Relaxed structures: K2RuF2Cl4

In K2RuF2Cl4, one K atom in 8 was replaced by Ca, Rb or Cs. All runs used one cell of 36 atoms, in which the atoms and the lattice relaxed.

K2RuF2Cl4 (C2/m), spin-polarized, relaxed in PBEsol:
{"group": "C2/m", "cell": {"a": 11.045, "b": 6.946, "c": 6.864, "beta": 127.7}, "sites": [["Cl", "8j", 0.0323, 0.237, 0.2683], ["F", "4i", 0.2119, 0, 0.1526], ["K", "4i", 0.2492, 0.5, 0.2083], ["Ru", "2a", 0, 0, 0]]}

Ca substituting for K in K2RuF2Cl4 (C2/m), 1 in 8, spin-polarized, relaxed in PBEsol:
36
Lattice="-3.3261 -6.7794 6.3539 3.3261 -6.7794 -6.3539 5.1942 0 9.8971" pbc="T T T"
Ca 4.575 -6.779 -3.194
Cl 4.041 -8.596 -1.163
Cl 4.041 -4.963 -1.163
K 2.038 -9.861 0.969
K 2.038 -3.697 0.969
F 1.298 -6.779 1.126
Cl -0.379 -11.927 1.569
Cl -0.379 -1.631 1.569
F 7.201 -6.779 2.633
Cl 3.394 -11.8 3.291
Cl 3.394 -1.759 3.291
F 1.588 -9.357 3.517
F 1.588 -4.201 3.517
K 0.477 -6.779 3.886
Cl 4.365 -8.944 4.489
Cl 4.365 -4.615 4.489
Ru 2.539 -10.311 4.88
Ru 2.539 -3.247 4.88
Cl -2.166 -8.412 4.96
Cl -2.166 -5.147 4.96
F 3.474 -11.26 6.266
F 3.474 -2.298 6.266
Ru -2.98 -6.779 6.389
Cl 1.666 -8.86 6.478
Cl 1.666 -4.699 6.478
K 4.035 -6.779 6.558
F -1.3 -6.779 7.377
Cl 5.689 -8.421 8.581
Cl 5.689 -5.138 8.581
K 3.351 -10.534 8.865
K 3.351 -3.025 8.865
F 3.239 -6.779 9.057
Ru 4.865 -6.779 10.02
Cl 4.034 -8.44 11.417
Cl 4.034 -5.118 11.417
K 1.492 -6.779 12.413

Rb substituting for K in K2RuF2Cl4 (C2/m), 1 in 8, spin-polarized, relaxed in PBEsol:
36
Lattice="-2.9602 -6.9552 6.2195 2.9602 -6.9552 -6.2195 5.0311 0 9.906" pbc="T T T"
Rb 3.62 -6.955 -2.412
Cl 0.916 -8.612 -1.341
Cl 0.916 -5.298 -1.341
F 1.509 -6.955 1.128
K 1.871 -10.443 1.171
K 1.871 -3.467 1.171
F 6.468 -6.955 2.514
Cl 3.421 -8.769 3.579
Cl 3.421 -5.141 3.579
F 1.026 -10.519 3.819
K 0.624 -6.955 3.764
F 1.026 -3.391 3.819
Cl -2.023 -8.606 4.845
Cl -2.023 -5.304 4.845
Ru 2.529 -10.413 4.964
Cl 7.019 -8.602 4.995
Cl 7.019 -5.309 4.995
Ru 2.529 -3.497 4.964
F 4.032 -10.308 6.107
K 4.361 -6.955 6.12
F 4.032 -3.603 6.107
Cl 1.508 -8.774 6.267
Cl 1.508 -5.136 6.267
Cl 1.639 -12.051 6.364
Cl 1.639 -1.859 6.364
F -1.455 -6.955 7.311
K 3.165 -10.421 8.735
K 3.165 -3.49 8.735
F 3.499 -6.955 8.785
Cl 0.591 -8.814 9.879
Ru 5.017 -6.955 9.914
Cl 0.591 -5.096 9.879
Cl 4.087 -8.605 11.27
Cl 4.087 -5.305 11.27
K 1.452 -6.955 12.355
Ru 2.056 -6.955 16.092

Cs substituting for K in K2RuF2Cl4 (C2/m), 1 in 8, spin-polarized, relaxed in PBEsol:
36
Lattice="-2.9728 -6.975 6.2488 2.9728 -6.975 -6.2488 5.1173 0 9.9843" pbc="T T T"
Cs 3.689 -6.975 -2.385
Cl 0.866 -8.644 -1.344
Cl 0.866 -5.306 -1.344
F 1.519 -6.975 1.1
K 1.891 -10.472 1.176
K 1.891 -3.478 1.176
F 6.542 -6.975 2.527
Cl 3.402 -8.77 3.583
Cl 3.402 -5.18 3.583
K 0.615 -6.975 3.767
F 1.102 -10.647 3.865
F 1.102 -3.303 3.865
Cl -2.06 -8.633 4.833
Cl -2.06 -5.317 4.833
Ru 2.585 -10.406 5.02
Cl 7.098 -8.621 5
Cl 7.098 -5.329 5
Ru 2.585 -3.544 5.02
F 4.068 -10.157 6.169
K 4.396 -6.975 6.162
F 4.068 -3.793 6.169
Cl 1.46 -8.787 6.258
Cl 1.46 -5.163 6.258
Cl 1.775 -12.035 6.48
Cl 1.775 -1.915 6.48
F -1.47 -6.975 7.271
K 3.25 -10.435 8.809
K 3.25 -3.515 8.809
F 3.551 -6.975 8.897
Cl 0.738 -8.895 10.029
Ru 5.088 -6.975 9.999
Cl 0.738 -5.055 10.029
Cl 4.191 -8.628 11.374
Cl 4.191 -5.322 11.374
K 1.539 -6.975 12.45
Ru 2.109 -6.975 16.156
